Relaxed structures: Mg2Zn3Se4Te

In Mg2Zn3Se4Te, every Zn atom was replaced by Be, Cd, Hg or Pb. Each began in the structure of Mg2Zn3Se4Te, and the atoms and the lattice relaxed within its symmetry.

Mg2Zn3Se4Te (Imm2), relaxed in PBEsol (VASP):
{"group": "Imm2", "cell": {"a": 4.115, "b": 4.137, "c": 29.393}, "sites": [["Mg", "2a", 0, 0, 0.1964], ["Mg", "2a", 0, 0, 0.5928], ["Se", "2b", 0, 0.5, 0.1448], ["Se", "2b", 0, 0.5, 0.3576], ["Se", "2b", 0, 0.5, 0.5415], ["Se", "2b", 0, 0.5, 0.9495], ["Te", "2b", 0, 0.5, 0.7578], ["Zn", "2a", 0, 0, 0.4033], ["Zn", "2a", 0, 0, 0.8111], ["Zn", "2a", 0, 0, 0.9952]]}

Mg2Be3Se4Te (Imm2), relaxed in PBEsol (VASP):
{"group": "Imm2", "cell": {"a": 3.855, "b": 3.884, "c": 28.568}, "sites": [["Be", "2b", 0, 0.5, 0.4033], ["Be", "2b", 0, 0.5, 0.8183], ["Be", "2b", 0, 0.5, 0.9881], ["Mg", "2b", 0, 0.5, 0.2017], ["Mg", "2b", 0, 0.5, 0.5876], ["Se", "2a", 0, 0, 0.145], ["Se", "2a", 0, 0, 0.3611], ["Se", "2a", 0, 0, 0.5303], ["Se", "2a", 0, 0, 0.9458], ["Te", "2a", 0, 0, 0.7688]]}

Mg2Be3Se4Te (Imm2), relaxed in r2SCAN (VASP):
{"group": "Imm2", "cell": {"a": 3.883, "b": 3.911, "c": 28.58}, "sites": [["Be", "2a", 0, 0, 0.4034], ["Be", "2a", 0, 0, 0.8177], ["Be", "2a", 0, 0, 0.9888], ["Mg", "2a", 0, 0, 0.2011], ["Mg", "2a", 0, 0, 0.588], ["Se", "2b", 0, 0.5, 0.1449], ["Se", "2b", 0, 0.5, 0.3609], ["Se", "2b", 0, 0.5, 0.5314], ["Se", "2b", 0, 0.5, 0.9462], ["Te", "2b", 0, 0.5, 0.7676]]}

Mg2Cd3Se4Te (Imm2), relaxed in HSE06 (VASP):
{"group": "Imm2", "cell": {"a": 4.366, "b": 4.367, "c": 30.607}, "sites": [["Cd", "2b", 0, 0.5, 0.1968], ["Cd", "2b", 0, 0.5, 0.5966], ["Cd", "2b", 0, 0.5, 0.9968], ["Mg", "2b", 0, 0.5, 0.4014], ["Mg", "2b", 0, 0.5, 0.8093], ["Se", "2a", 0, 0, 0.1465], ["Se", "2a", 0, 0, 0.3553], ["Se", "2a", 0, 0, 0.5466], ["Se", "2a", 0, 0, 0.9466], ["Te", "2a", 0, 0, 0.7541]]}

Mg2Cd3Se4Te (Imm2), relaxed in PBEsol (VASP):
{"group": "Imm2", "cell": {"a": 4.34, "b": 4.346, "c": 30.355}, "sites": [["Cd", "2b", 0, 0.5, 0.0025], ["Cd", "2b", 0, 0.5, 0.4034], ["Cd", "2b", 0, 0.5, 0.8039], ["Mg", "2b", 0, 0.5, 0.1911], ["Mg", "2b", 0, 0.5, 0.598], ["Se", "2a", 0, 0, 0.1446], ["Se", "2a", 0, 0, 0.3539], ["Se", "2a", 0, 0, 0.5525], ["Se", "2a", 0, 0, 0.9531], ["Te", "2a", 0, 0, 0.747]]}

Mg2Cd3Se4Te (Imm2), relaxed in r2SCAN (VASP):
{"group": "Imm2", "cell": {"a": 4.364, "b": 4.365, "c": 30.548}, "sites": [["Cd", "2b", 0, 0.5, 0.1966], ["Cd", "2b", 0, 0.5, 0.5966], ["Cd", "2b", 0, 0.5, 0.9968], ["Mg", "2b", 0, 0.5, 0.4015], ["Mg", "2b", 0, 0.5, 0.8094], ["Se", "2a", 0, 0, 0.1463], ["Se", "2a", 0, 0, 0.3555], ["Se", "2a", 0, 0, 0.5466], ["Se", "2a", 0, 0, 0.9466], ["Te", "2a", 0, 0, 0.7541]]}

Mg2Hg3Se4Te (Imm2), relaxed in PBEsol (VASP):
{"group": "Imm2", "cell": {"a": 4.37, "b": 4.379, "c": 30.361}, "sites": [["Hg", "2a", 0, 0, 0.0033], ["Hg", "2a", 0, 0, 0.4032], ["Hg", "2a", 0, 0, 0.8027], ["Mg", "2a", 0, 0, 0.1904], ["Mg", "2a", 0, 0, 0.5986], ["Se", "2b", 0, 0.5, 0.1448], ["Se", "2b", 0, 0.5, 0.3534], ["Se", "2b", 0, 0.5, 0.5539], ["Se", "2b", 0, 0.5, 0.9536], ["Te", "2b", 0, 0.5, 0.7461]]}

Mg2Hg3Se4Te (Imm2), relaxed in r2SCAN (VASP):
{"group": "Imm2", "cell": {"a": 4.392, "b": 4.396, "c": 30.573}, "sites": [["Hg", "2b", 0, 0.5, 0.0039], ["Hg", "2b", 0, 0.5, 0.4032], ["Hg", "2b", 0, 0.5, 0.802], ["Mg", "2b", 0, 0.5, 0.19], ["Mg", "2b", 0, 0.5, 0.599], ["Se", "2a", 0, 0, 0.1448], ["Se", "2a", 0, 0, 0.3532], ["Se", "2a", 0, 0, 0.555], ["Se", "2a", 0, 0, 0.9539], ["Te", "2a", 0, 0, 0.7451]]}

Mg2Pb3Se4Te (Imm2), unstable to distortion according to a learned potential, relaxed in PBEsol (VASP):
{"group": "Imm2", "cell": {"a": 4.439, "b": 4.73, "c": 32.932}, "sites": [["Mg", "2a", 0, 0, 0.392], ["Mg", "2a", 0, 0, 0.8166], ["Pb", "2a", 0, 0, 0.2057], ["Pb", "2a", 0, 0, 0.5955], ["Pb", "2a", 0, 0, 0.9851], ["Se", "2b", 0, 0.5, 0.1528], ["Se", "2b", 0, 0.5, 0.3567], ["Se", "2b", 0, 0.5, 0.5426], ["Se", "2b", 0, 0.5, 0.9322], ["Te", "2b", 0, 0.5, 0.7707]]}

Mg2Pb3Se4Te (Imm2), unstable to distortion according to a learned potential, relaxed in r2SCAN (VASP):
{"group": "Imm2", "cell": {"a": 4.454, "b": 4.689, "c": 33.733}, "sites": [["Mg", "2b", 0, 0.5, 0.3923], ["Mg", "2b", 0, 0.5, 0.8168], ["Pb", "2b", 0, 0.5, 0.2063], ["Pb", "2b", 0, 0.5, 0.596], ["Pb", "2b", 0, 0.5, 0.9854], ["Se", "2a", 0, 0, 0.1527], ["Se", "2a", 0, 0, 0.3562], ["Se", "2a", 0, 0, 0.5422], ["Se", "2a", 0, 0, 0.9315], ["Te", "2a", 0, 0, 0.7708]]}

Mg2Cd3Se4Te (Imm2), held on the lattice of Mg2Zn3Se4Te, relaxed in HSE06 (VASP):
{"group": "Imm2", "cell": {"a": 4.15, "b": 4.168, "c": 29.543}, "sites": [["Cd", "2b", 0, 0.5, 0.0039], ["Cd", "2b", 0, 0.5, 0.4033], ["Cd", "2b", 0, 0.5, 0.8026], ["Mg", "2b", 0, 0.5, 0.1898], ["Mg", "2b", 0, 0.5, 0.599], ["Se", "2a", 0, 0, 0.1447], ["Se", "2a", 0, 0, 0.3533], ["Se", "2a", 0, 0, 0.5546], ["Se", "2a", 0, 0, 0.9539], ["Te", "2a", 0, 0, 0.7449]]}

Mg2Cd3Se4Te (Imm2), held on the lattice of Mg2Zn3Se4Te, relaxed in PBEsol (VASP):
{"group": "Imm2", "cell": {"a": 4.115, "b": 4.137, "c": 29.392}, "sites": [["Cd", "2a", 0, 0, 0.0033], ["Cd", "2a", 0, 0, 0.4033], ["Cd", "2a", 0, 0, 0.8031], ["Mg", "2a", 0, 0, 0.1901], ["Mg", "2a", 0, 0, 0.5986], ["Se", "2b", 0, 0.5, 0.1447], ["Se", "2b", 0, 0.5, 0.3536], ["Se", "2b", 0, 0.5, 0.5539], ["Se", "2b", 0, 0.5, 0.9536], ["Te", "2b", 0, 0.5, 0.7458]]}

Mg2Cd3Se4Te (Imm2), held on the lattice of Mg2Zn3Se4Te, relaxed in r2SCAN (VASP):
{"group": "Imm2", "cell": {"a": 4.138, "b": 4.155, "c": 29.422}, "sites": [["Cd", "2b", 0, 0.5, 0.0039], ["Cd", "2b", 0, 0.5, 0.4034], ["Cd", "2b", 0, 0.5, 0.8027], ["Mg", "2b", 0, 0.5, 0.1896], ["Mg", "2b", 0, 0.5, 0.599], ["Se", "2a", 0, 0, 0.1445], ["Se", "2a", 0, 0, 0.3534], ["Se", "2a", 0, 0, 0.5548], ["Se", "2a", 0, 0, 0.954], ["Te", "2a", 0, 0, 0.7448]]}
